TlAgS (P-6m2)

TlAgS was modelled from RbAgS (P-6m2) by replacing Rb by Tl.

How was it computed?
The geometry is from r2SCAN (VASP, 450 eV cutoff) under symmetry constraints. Single-point runs followed with the hybrid HSE06 (VASP). Values from PBEsol (VASP) and the machine-learned potential MACE-MPA-0 follow a separate relaxation.

Computing times, on virtual CPUs of a shared Intel Xeon server
Method | k-points | One run
r2SCAN (VASP) | 10×10×8 | not given
r2SCAN (GPAW) | 10×10×8 | 2 min on 2 CPUs
PBEsol (VASP) | 10×10×8 | not given
MS0 (VASP) | 10×10×8 | not given
B3PW91 (VASP) | 6×6×4 | not given
HSE06 (VASP) | 6×6×4 | not given
MACE-MPA-0 | n/a | under 1 s on 1 CPU
One run is the wall time to compute the 3-atom cell from scratch, at fixed geometry with those k-points, plus any analysis of its bands, orbitals and charges, which differs between methods.

Spin-orbit coupling is left out of the properties listed below, though the crystal holds Tl. The formation energy's elemental references include the S8 molecule.

What does the calculation predict?
Property | r2SCAN | HSE06 | PBEsol | MACE-MPA-0
Band gap (eV) | 0.05 | 0.46 | 0.00 | n/a
Formation energy (eV/atom) | −0.284 | n/a | −0.192 | −0.210
Volume per atom (Å³) | 24.45 | n/a | 23.16 | 25.77
Bulk modulus (GPa) | n/a | n/a | 49 | 38
Shear modulus (GPa) | n/a | n/a | 13 | 8
Debye temperature from elasticity (K) | n/a | n/a | 149 | 116
Highest TO phonon at Γ (cm⁻¹) | 209 | n/a | 228 | 177

The hybrid B3PW91 in the program VASP disagrees on the band gap, giving 0.85 eV.

What is known of its stability?
At 0 K, r2SCAN finds no imaginary vibration at the zone centre.

Where are the atoms?
The crystal is hexagonal (P-6m2). Its primitive cell in fractional coordinates:
a, b, c = 4.341, 4.341, 4.493 Å; α, β, γ = 90°, 90°, 120°
S 0.6667 0.3333 0.5
Tl 0 0 0
Ag 0.3333 0.6667 0.5